Relaxed structures: Bi3Te2Se

One point defect at a time was put into Bi3Te2Se: Se vacancy; Te-on-Se antisite; Te vacancy (site 2 of 2). The perfect cell has 36 atoms. Its lattice was held, and the atoms relaxed.

Bi3Te2Se (P-3m1), relaxed in rVV10:
{"group": "P-3m1", "cell": {"a": 4.447, "c": 24.129}, "sites": [["Bi", "2c", 0, 0, 0.1302], ["Bi", "2d", "1/3", "2/3", 0.2826], ["Bi", "2d", "1/3", "2/3", 0.5356], ["Se", "2d", "1/3", "2/3", 0.7931], ["Te", "2c", 0, 0, 0.3559], ["Te", "2d", "1/3", "2/3", 0.0576]]}

A neutral Se vacancy in Bi3Te2Se (P-3m1), 36-atom cell, relaxed in r2SCAN+rVV10:
{"group": "P31m", "cell": {"a": 7.536, "c": 24.306}, "sites": [["Bi", "1a", 0, 0, 0.4606], ["Bi", "1a", 0, 0, 0.7179], ["Bi", "2b", "1/3", "2/3", 0.4629], ["Bi", "2b", "1/3", "2/3", 0.7184], ["Bi", "3c", 0, 0.3331, 0.8681], ["Bi", "3c", 0, 0.3354, 0.1373], ["Bi", "3c", 0, 0.6689, 0.5316], ["Bi", "3c", 0, 0.6871, 0.2793], ["Se", "2b", "1/3", "2/3", 0.2083], ["Se", "3c", 0, 0.6668, 0.7929], ["Te", "1a", 0, 0, 0.9397], ["Te", "2b", "1/3", "2/3", 0.9391], ["Te", "3c", 0, 0.3335, 0.6464], ["Te", "3c", 0, 0.3359, 0.3507], ["Te", "3c", 0, 0.6642, 0.0661]]}

A neutral Se vacancy in Bi3Te2Se (P-3m1), 36-atom cell, relaxed in rVV10:
{"group": "P31m", "cell": {"a": 7.702, "c": 24.129}, "sites": [["Bi", "1a", 0, 0, 0.4606], ["Bi", "1a", 0, 0, 0.7174], ["Bi", "2b", "1/3", "2/3", 0.4623], ["Bi", "2b", "1/3", "2/3", 0.7178], ["Bi", "3c", 0, 0.3285, 0.1341], ["Bi", "3c", 0, 0.3326, 0.8709], ["Bi", "3c", 0, 0.668, 0.533], ["Bi", "3c", 0, 0.6771, 0.2795], ["Se", "2b", "1/3", "2/3", 0.2075], ["Se", "3c", 0, 0.6671, 0.7938], ["Te", "1a", 0, 0, 0.9443], ["Te", "2b", "1/3", "2/3", 0.9435], ["Te", "3c", 0, 0.333, 0.644], ["Te", "3c", 0, 0.3352, 0.3525], ["Te", "3c", 0, 0.6648, 0.0618]]}

A neutral Te-on-Se antisite in Bi3Te2Se (P-3m1), 36-atom cell, relaxed in r2SCAN+rVV10:
{"group": "P31m", "cell": {"a": 7.536, "c": 24.306}, "sites": [["Bi", "1a", 0, 0, 0.4671], ["Bi", "1a", 0, 0, 0.7177], ["Bi", "2b", "1/3", "2/3", 0.4665], ["Bi", "2b", "1/3", "2/3", 0.7177], ["Bi", "3c", 0, 0.3336, 0.8664], ["Bi", "3c", 0, 0.3407, 0.1297], ["Bi", "3c", 0, 0.6591, 0.2852], ["Bi", "3c", 0, 0.6659, 0.536], ["Se", "2b", "1/3", "2/3", 0.2078], ["Se", "3c", 0, 0.6667, 0.7916], ["Te", "1a", 0, 0, 0.2078], ["Te", "1a", 0, 0, 0.9372], ["Te", "2b", "1/3", "2/3", 0.9376], ["Te", "3c", 0, 0.3274, 0.3569], ["Te", "3c", 0, 0.3333, 0.646], ["Te", "3c", 0, 0.6726, 0.0586]]}

A neutral Te-on-Se antisite in Bi3Te2Se (P-3m1), 36-atom cell, relaxed in rVV10:
{"group": "P31m", "cell": {"a": 7.702, "c": 24.129}, "sites": [["Bi", "1a", 0, 0, 0.4663], ["Bi", "1a", 0, 0, 0.7172], ["Bi", "2b", "1/3", "2/3", 0.4656], ["Bi", "2b", "1/3", "2/3", 0.7172], ["Bi", "3c", 0, 0.3337, 0.8689], ["Bi", "3c", 0, 0.3407, 0.1272], ["Bi", "3c", 0, 0.659, 0.2856], ["Bi", "3c", 0, 0.6658, 0.5369], ["Se", "2b", "1/3", "2/3", 0.2069], ["Se", "3c", 0, 0.6666, 0.7926], ["Te", "1a", 0, 0, 0.2069], ["Te", "1a", 0, 0, 0.9411], ["Te", "2b", "1/3", "2/3", 0.9416], ["Te", "3c", 0, 0.3276, 0.3589], ["Te", "3c", 0, 0.3333, 0.644], ["Te", "3c", 0, 0.6722, 0.0546]]}

A neutral Te vacancy (site 2 of 2) in Bi3Te2Se (P-3m1), 36-atom cell, relaxed in r2SCAN+rVV10:
{"group": "P31m", "cell": {"a": 7.536, "c": 24.306}, "sites": [["Bi", "1a", 0, 0, 0.4662], ["Bi", "1a", 0, 0, 0.7218], ["Bi", "2b", "1/3", "2/3", 0.4659], ["Bi", "2b", "1/3", "2/3", 0.7195], ["Bi", "3c", 0, 0.3122, 0.8697], ["Bi", "3c", 0, 0.3333, 0.1302], ["Bi", "3c", 0, 0.6662, 0.2801], ["Bi", "3c", 0, 0.6665, 0.5355], ["Se", "1a", 0, 0, 0.2055], ["Se", "2b", "1/3", "2/3", 0.2062], ["Se", "3c", 0, 0.6552, 0.7946], ["Te", "2b", "1/3", "2/3", 0.9359], ["Te", "3c", 0, 0.3308, 0.6483], ["Te", "3c", 0, 0.3332, 0.3521], ["Te", "3c", 0, 0.6697, 0.0592]]}

A neutral Te vacancy (site 2 of 2) in Bi3Te2Se (P-3m1), 36-atom cell, relaxed in rVV10:
{"group": "P31m", "cell": {"a": 7.702, "c": 24.129}, "sites": [["Bi", "1a", 0, 0, 0.4656], ["Bi", "1a", 0, 0, 0.721], ["Bi", "2b", "1/3", "2/3", 0.4648], ["Bi", "2b", "1/3", "2/3", 0.7188], ["Bi", "3c", 0, 0.3138, 0.8722], ["Bi", "3c", 0, 0.3339, 0.1278], ["Bi", "3c", 0, 0.6662, 0.5364], ["Bi", "3c", 0, 0.6664, 0.281], ["Se", "1a", 0, 0, 0.205], ["Se", "2b", "1/3", "2/3", 0.2056], ["Se", "3c", 0, 0.6547, 0.7958], ["Te", "2b", "1/3", "2/3", 0.9403], ["Te", "3c", 0, 0.3307, 0.6459], ["Te", "3c", 0, 0.333, 0.3547], ["Te", "3c", 0, 0.671, 0.0552]]}
